Relaxed structures: ZrSeTe

In ZrSeTe, one Se atom in 8 was replaced by As or Sb. All runs used one cell of 24 atoms, in which the atoms and the lattice relaxed.

ZrSeTe (P-6m2), relaxed in PBE+D3(BJ) (VASP):
{"group": "P-6m2", "cell": {"a": 3.754, "c": 13.078}, "sites": [["Se", "2h", "1/3", "2/3", 0.1266], ["Te", "2g", 0, 0, 0.3547], ["Zr", "1a", 0, 0, 0], ["Zr", "1d", "1/3", "2/3", 0.5]]}

As substituting for Se in ZrSeTe (P-6m2), 1 in 8, relaxed in PBE+D3(BJ) (VASP):
{"group": "P3m1", "cell": {"a": 7.61, "c": 13.019}, "sites": [["As", "1a", 0, 0, 0.0925], ["Se", "1a", 0, 0, 0.8991], ["Se", "3d", 0.0032, 0.5016, 0.13], ["Se", "3d", 0.0064, 0.5032, 0.8714], ["Te", "1b", "1/3", "2/3", 0.3556], ["Te", "1b", "1/3", "2/3", 0.644], ["Te", "3d", 0.3325, 0.1663, 0.3552], ["Te", "3d", 0.3339, 0.167, 0.6448], ["Zr", "1a", 0, 0, 0.501], ["Zr", "1b", "1/3", "2/3", 0.0012], ["Zr", "3d", 0.0004, 0.5002, 0.4999], ["Zr", "3d", 0.367, 0.1835, 0.001]]}

Sb substituting for Se in ZrSeTe (P-6m2), 1 in 8, relaxed in PBE+D3(BJ) (VASP):
{"group": "P3m1", "cell": {"a": 7.631, "c": 12.971}, "sites": [["Sb", "1a", 0, 0, 0.1235], ["Se", "1a", 0, 0, 0.905], ["Se", "3d", 0.0096, 0.5048, 0.8702], ["Se", "3d", 0.501, 0.002, 0.1291], ["Te", "1b", "1/3", "2/3", 0.3516], ["Te", "1b", "1/3", "2/3", 0.6406], ["Te", "3d", 0.3275, 0.1637, 0.3534], ["Te", "3d", 0.3377, 0.1689, 0.6433], ["Zr", "1a", 0, 0, 0.5058], ["Zr", "1b", "1/3", "2/3", 0.0036], ["Zr", "3d", 0.0009, 0.5004, 0.496], ["Zr", "3d", 0.3662, 0.1831, 0.9979]]}
